Trigonal K6OS2 from first principles

This crystal was derived from K6OSe2 (P-3m1) by replacing Se by S.

Method
We optimised the atoms and lattice with plane-wave r2SCAN in VASP, keeping the symmetry. We then ran the hybrid HSE06 (VASP) on the result. For comparison we relaxed it with PBEsol (VASP).

Computing times, on virtual CPUs of a shared Intel Xeon server
Method | k-points | One run
r2SCAN (VASP) | 4×4×4 | 3.7 min on 1 CPU
PBEsol (VASP) | 4×4×4 | 81 s on 1 CPU
mBJ (VASP) | 4×4×4 | 5.4 min on 1 CPU
mTASK (VASP) | 4×4×4 | 18 min on 1 CPU
CAM-B3LYP (VASP) | 2×2×3 | 5.6 min on 2 CPUs
HSE06 (VASP) | 3×3×3 | 13 min on 8 CPUs
HSE06+BSE (VASP) | 4×4×5 | 18 min on 16 CPUs
One run is the wall time to compute the 9-atom cell from scratch, at fixed geometry with those k-points, plus any analysis of its bands, orbitals and charges, which differs between methods. Semilocal runs correct the energies, forces and stresses of HSE06 (VASP) for a coarse k-mesh, and a single run's time leaves them out. The time of a method with +BSE in its name includes its semilocal bands and screening, but not the run whose gap it borrows.

A machine-learned potential finds that this structure, once disturbed, distorts and gains at least 23 meV per atom. The formation energy's elemental references include the S8 molecule. Optical values are for the mean permittivity over polarisations, from direct transitions, broadened by 0.1 eV or more, and lack excitons, local fields and phonons. They have a k-mesh of their own (6×6×6), which can leave them a few per cent off. For HSE06 they come from the transitions of r2SCAN, all moved by the difference between the direct gaps, which can jump by a few tenths of an eV where that gap changes its k-point or its bands. The onset of absorption is not the band gap. In tests on known crystals, it was typically 23% too low in PBEsol and 8% too low in r2SCAN, but 9% too high with the hybrid HSE06. In tests on transparent crystals, the index at 589 nm was typically 11% too high in PBEsol and 6% too high in r2SCAN, and 3 or 4% off with the hybrid HSE06. The HSE06 k-mesh is coarse, which can put its gap about 0.05 eV off.

Structure
The crystal is trigonal (P-3m1). Its primitive cell in POSCAR format:
K6OS2
1.0
6.2761 0 -3.6235
-6.2761 0 -3.6235
0 5.2662 0
O K S
1 6 2
Direct
0 0 0
0.1786 0.8214 0.2341
0.8214 0.1786 0.7659
0.1786 0.3572 0.2341
0.8214 0.6428 0.7659
0.6428 0.8214 0.2341
0.3572 0.1786 0.7659
0.3333 0.6667 0.742
0.6667 0.3333 0.258

Properties
Property | r2SCAN | HSE06 | PBEsol
Band gap (eV) | 2.38 | 3.06 | 1.91
Formation energy (eV/atom) | −1.209 | n/a | −1.042
Volume per atom (Å³) | 26.61 | n/a | 26.16
Onset of strong absorption (10 per μm), in eV | 3.45 | 4.05 | 3.14
Reflectance at 589 nm (%) | 10.6 | 9.1 | 14.1

In r2SCAN the gap is direct; the valence edge is mainly O p; the conduction edge is mainly K s and S s. mTASK in the program VASP disagrees on the band gap, giving 6.12 eV. CAM-B3LYP typically makes a semiconductor's gap 2.5 eV too wide. The hybrid CAM-B3LYP in the program VASP disagrees on the band gap, giving 5.89 eV. Excitons were added by the Bethe-Salpeter equation (HSE06+BSE, in VASP), on r2SCAN bands moved rigidly to the gap of HSE06. In tests, such excitons' binding energies lay 10 to 90% above those of published calculations. The ions are held still. In a polar crystal their screening weakens the real binding, at times severalfold if it is well under 1 eV. HSE06's gap is often 1 to 3 eV too narrow in a wide-gap crystal, and about 1 eV in a thin film, which puts the excitons too low by as much, and an index up to 15% too high. In HSE06+BSE, the lowest direct exciton's binding energy is 0.81 eV and the lowest bright exciton's energy is 2.26 eV. The binding energy counts from the smallest direct gap, and that exciton is bright.

Stability
At 0 K, PBEsol finds it unstable, with imaginary vibration at the zone centre (down to 54i cm⁻¹).